Relaxed structures: TiO2

Hydrostatic pressure was applied to TiO2. The atoms and the lattice relaxed at each pressure.

TiO2 (I41/amd), relaxed in PBE (GPAW):
{"group": "I4_1/amd", "origin": 2, "cell": {"a": 3.807, "c": 9.714}, "sites": [["O", "8e", 0, 0.25, 0.1685], ["Ti", "4b", 0, 0.25, 0.375]]}

TiO2 (I41/amd), at 2.5 GPa, relaxed in PBEsol (VASP):
{"group": "I4_1/amd", "origin": 2, "cell": {"a": 3.766, "c": 9.469}, "sites": [["O", "8e", 0, 0.25, 0.0838], ["Ti", "4a", 0, 0.25, 0.875]]}

TiO2 (I41/amd), at 2.5 GPa, relaxed in PBE (GPAW):
{"group": "I4_1/amd", "origin": 2, "cell": {"a": 3.798, "c": 9.621}, "sites": [["O", "8e", 0, 0.25, 0.1674], ["Ti", "4b", 0, 0.25, 0.375]]}

TiO2 (I41/amd), at 2.5 GPa, relaxed in LDA (CP2K):
{"group": "I4_1/amd", "origin": 2, "cell": {"a": 3.735, "c": 9.365}, "sites": [["O", "8e", 0, 0.25, 0.0841], ["Ti", "4a", 0, 0.25, 0.875]]}

TiO2 (I41/amd), at 5 GPa, relaxed in PBEsol (VASP):
{"group": "I4_1/amd", "origin": 2, "cell": {"a": 3.76, "c": 9.375}, "sites": [["O", "8e", 0, 0.25, 0.165], ["Ti", "4b", 0, 0.25, 0.375]]}

TiO2 (I41/amd), at 5 GPa, relaxed in PBE (GPAW):
{"group": "I4_1/amd", "origin": 2, "cell": {"a": 3.791, "c": 9.527}, "sites": [["O", "8e", 0, 0.25, 0.1661], ["Ti", "4b", 0, 0.25, 0.375]]}

TiO2 (I41/amd), at 5 GPa, relaxed in LDA (CP2K):
{"group": "I4_1/amd", "origin": 2, "cell": {"a": 3.729, "c": 9.279}, "sites": [["O", "8e", 0, 0.25, 0.0853], ["Ti", "4a", 0, 0.25, 0.875]]}

TiO2 (I41/amd), at 7.5 GPa, relaxed in PBEsol (VASP):
{"group": "I4_1/amd", "origin": 2, "cell": {"a": 3.755, "c": 9.278}, "sites": [["O", "8e", 0, 0.25, 0.1635], ["Ti", "4b", 0, 0.25, 0.375]]}

TiO2 (I41/amd), at 7.5 GPa, relaxed in PBE (GPAW):
{"group": "I4_1/amd", "origin": 2, "cell": {"a": 3.784, "c": 9.433}, "sites": [["O", "8e", 0, 0.25, 0.1649], ["Ti", "4b", 0, 0.25, 0.375]]}

TiO2 (I41/amd), at 7.5 GPa, relaxed in LDA (CP2K):
{"group": "I4_1/amd", "origin": 2, "cell": {"a": 3.725, "c": 9.186}, "sites": [["O", "8e", 0, 0.25, 0.1633], ["Ti", "4b", 0, 0.25, 0.375]]}
